Relaxed structures: MgO

The crystal structure of MgO was changed from rocksalt to zinc blende or wurtzite. The composition was held, and the atoms and the lattice relaxed within each structure's symmetry.

MgO (F-43m), relaxed in SCAN (GPAW):
{"group": "F-43m", "cell": {"a": 4.559}, "sites": [["Mg", "4a", 0, 0, 0], ["O", "4d", 0.25, 0.25, 0.75]]}
